Ag2FeSnSe4 (Pmn21)

The starting structure is a calculated one from the Materials Cloud three-dimensional crystals database, as copied in the data set Massive Atomic Diversity.

The geometry is from PBEsol (VASP, 450 eV cutoff) under symmetry constraints. Single-point runs followed with the hybrid HSE06 (VASP). Values from the machine-learned potential PET-OMat-S follow a separate relaxation.

Computing times, on virtual CPUs of a shared Intel Xeon server
Method | k-points | One run
PBEsol (VASP) | 4×4×5 | 3.9 min on 16 CPUs
r2SCAN (VASP) | 4×4×5 | 11 min on 8 CPUs
TM (VASP) | 4×4×5 | 8.5 min on 8 CPUs
HSE06 (VASP) | 2×3×3 | 28 min on 16 CPUs
PET-OMat-S | n/a | under 1 s on 1 CPU
One run is the wall time to compute the 16-atom cell from scratch, at fixed geometry with those k-points, plus any analysis of its bands, orbitals and charges, which differs between methods.

Bulk Ag2FeSnSe4 was computed with parallel spins. At its relaxed geometry under PBEsol, one antiparallel start ends about 20 meV per magnetic atom lower, so the moment, gap and stability given are not the ground state's.

data_Ag2FeSnSe4
_symmetry_space_group_name_H-M 'Pmn21'
_symmetry_Int_Tables_number 31
_cell_length_a 8.153
_cell_length_b 7.245
_cell_length_c 6.86
_cell_angle_alpha 90
_cell_angle_beta 90
_cell_angle_gamma 90
loop_
_atom_site_label
_atom_site_fract_x
_atom_site_fract_y
_atom_site_fract_z
Fe1 0 0.671 0.5175
Se1 0 0.6636 0.1717
Se2 0 0.3636 0.6298
Se3 0.2669 0.1608 0.124
Ag1 0.2516 0.1806 0.4999
Sn1 0 0.3368 0.0121

Fe has 4 Se at 2.36 to 2.37 Å; Ag has 4 Se at 2.59 to 2.62 Å; Sn has 4 Se at 2.61 to 2.64 Å.

Property | PBEsol | HSE06 | PET-OMat-S
Band gap (eV) | 0.00 | 0.52 | n/a
Formation energy (eV/atom) | −0.155 | n/a | −0.212
Spin moment per atom (μB) | 0.49 | 0.50 | n/a
Volume per atom (Å³) | 25.32 | n/a | 26.90
Bulk modulus (GPa) | n/a | n/a | 45

It has no band gap in PBEsol. PBEsol+DMFT in the program w2dynamics has no result, as it moved more charge than its fixed density allows.

At 0 K, PET-OMat-S finds no imaginary vibration in a supercell of 32 atoms.